Relaxed structures: Hf2TiCN2

Biaxial strain was applied to Hf2TiCN2 in the (001) plane. Positive strain is tensile. Indices refer to the conventional cell of the ordered crystal (Imm2). The atoms and the rest of the lattice relaxed, so that the only stress is the imposed one.

Hf2TiCN2 (Imm2), +0.75% biaxial strain in the (001) plane, relaxed in r2SCAN (VASP):
{"group": "Imm2", "cell": {"a": 3.185, "b": 4.523, "c": 9.438}, "sites": [["C", "2b", 0, 0.5, 0.6709], ["Hf", "2a", 0, 0, 0.0018], ["Hf", "2a", 0, 0, 0.6683], ["N", "2b", 0, 0.5, 0.3323], ["N", "2b", 0, 0.5, 0.9992], ["Ti", "2a", 0, 0, 0.3275]]}

Hf2TiCN2 (Imm2), +0.75% biaxial strain in the (001) plane, relaxed in PBEsol (GPAW):
{"group": "Imm2", "cell": {"a": 3.174, "b": 4.51, "c": 9.398}, "sites": [["C", "2b", 0, 0.5, 0.6725], ["Hf", "2a", 0, 0, 0.0013], ["Hf", "2a", 0, 0, 0.6679], ["N", "2b", 0, 0.5, 0.3322], ["N", "2b", 0, 0.5, 0.9974], ["Ti", "2a", 0, 0, 0.3287]]}

Hf2TiCN2 (Imm2), +1.5% biaxial strain in the (001) plane, relaxed in r2SCAN (VASP):
{"group": "Imm2", "cell": {"a": 3.209, "b": 4.557, "c": 9.402}, "sites": [["C", "2b", 0, 0.5, 0.6708], ["Hf", "2a", 0, 0, 0.0019], ["Hf", "2a", 0, 0, 0.668], ["N", "2b", 0, 0.5, 0.3321], ["N", "2b", 0, 0.5, 0.9995], ["Ti", "2a", 0, 0, 0.3277]]}

Hf2TiCN2 (Imm2), +1.5% biaxial strain in the (001) plane, relaxed in PBEsol (GPAW):
{"group": "Imm2", "cell": {"a": 3.198, "b": 4.544, "c": 9.36}, "sites": [["C", "2b", 0, 0.5, 0.6724], ["Hf", "2a", 0, 0, 0.0014], ["Hf", "2a", 0, 0, 0.6676], ["N", "2b", 0, 0.5, 0.3321], ["N", "2b", 0, 0.5, 0.9976], ["Ti", "2a", 0, 0, 0.3289]]}

Hf2TiCN2 (Imm2), +2.25% biaxial strain in the (001) plane, relaxed in r2SCAN (VASP):
{"group": "Imm2", "cell": {"a": 3.232, "b": 4.59, "c": 9.368}, "sites": [["C", "2b", 0, 0.5, 0.6707], ["Hf", "2a", 0, 0, 0.002], ["Hf", "2a", 0, 0, 0.6677], ["N", "2b", 0, 0.5, 0.3319], ["N", "2b", 0, 0.5, 0.9997], ["Ti", "2a", 0, 0, 0.3279]]}

Hf2TiCN2 (Imm2), +2.25% biaxial strain in the (001) plane, relaxed in PBEsol (GPAW):
{"group": "Imm2", "cell": {"a": 3.222, "b": 4.577, "c": 9.324}, "sites": [["C", "2b", 0, 0.5, 0.6723], ["Hf", "2a", 0, 0, 0.0015], ["Hf", "2a", 0, 0, 0.6674], ["N", "2b", 0, 0.5, 0.332], ["N", "2b", 0, 0.5, 0.9979], ["Ti", "2a", 0, 0, 0.329]]}

Hf2TiCN2 (Imm2), +2.25% biaxial strain in the (001) plane, other dimensions held, relaxed in r2SCAN (VASP):
{"group": "Imm2", "cell": {"a": 3.232, "b": 4.59, "c": 9.477}, "sites": [["C", "2b", 0, 0.5, 0.6704], ["Hf", "2a", 0, 0, 0.0021], ["Hf", "2a", 0, 0, 0.6682], ["N", "2b", 0, 0.5, 0.0002], ["N", "2b", 0, 0.5, 0.332], ["Ti", "2a", 0, 0, 0.3271]]}

Hf2TiCN2 (Imm2), +2.25% biaxial strain in the (001) plane, other dimensions held, relaxed in PBEsol (GPAW):
{"group": "Imm2", "cell": {"a": 3.222, "b": 4.577, "c": 9.438}, "sites": [["C", "2b", 0, 0.5, 0.672], ["Hf", "2a", 0, 0, 0.0016], ["Hf", "2a", 0, 0, 0.6678], ["N", "2b", 0, 0.5, 0.332], ["N", "2b", 0, 0.5, 0.9983], ["Ti", "2a", 0, 0, 0.3283]]}
